AsFeO3 (R3m)

AsFeO3 was modelled from BiFeO3 (R3c) by replacing Bi by As.

How was it computed?
The geometry is from PBE (VASP, 520 eV cutoff) under symmetry constraints. Single-point runs followed with r2SCAN+rVV10 (VASP) and WC (Quantum ESPRESSO). Values from the machine-learned potential MACE-MPA-0 follow a separate relaxation.

Computing times, on virtual CPUs of a shared server
Method | k-points | One run
PBE (VASP) | 7×7×7 | not given
WC (Quantum ESPRESSO) | 7×7×7 | 3.4 min on 4 CPUs
r2SCAN+rVV10 (VASP) | 7×7×7 | not given
MACE-MPA-0 | n/a | under 1 s on 1 CPU
One run is the wall time to compute the 10-atom cell from scratch, at fixed geometry with those k-points, plus any analysis of its bands, orbitals and charges, which differs between methods.

Bulk AsFeO3 was computed with parallel spins. At its relaxed geometry under PBE, one antiparallel start ends about 280 meV per magnetic atom lower, so the moment, gap and stability given are not the ground state's.

Where are the atoms?
The crystal is trigonal (R3m). Its 10-atom cell in extended XYZ format, in Å:
10
Lattice="2.8103 1.6225 5.0703 -2.8103 1.6225 5.0703 0 -3.245 5.0703" pbc="T T T"
O 1.524 0.88 3.453
O -1.524 0.88 3.453
O 0 -1.759 3.453
O 1.287 -0.743 5.988
O 0 1.486 5.988
O -1.287 -0.743 5.988
Fe 0 0 11.824
Fe 0 0 4.219
As 0 0 7.068
As 0 0 14.673

Fe has 6 O at 1.92 to 2.31 Å; As has 3 O at 1.84 Å.

What is known of its stability?
At 0 K, MACE-MPA-0 finds almost no stiffness against one strain.

What does the calculation predict?
Property | Method and value
Band gap (eV) | PBE gives 0.19, r2SCAN+rVV10 gives 1.15, WC gives 0.32
Formation energy (eV/atom) | PBE gives −1.122
Spin moment per atom (μB) | PBE gives 1.00, r2SCAN+rVV10 gives 1.00, WC gives 1.00
Volume per atom (Å³) | PBE gives 13.87, MACE-MPA-0 gives 13.88

The PBE gap is so narrow that the bands may be crossed or inverted. In Quantum ESPRESSO, PBE gives a band gap of 0.40 eV.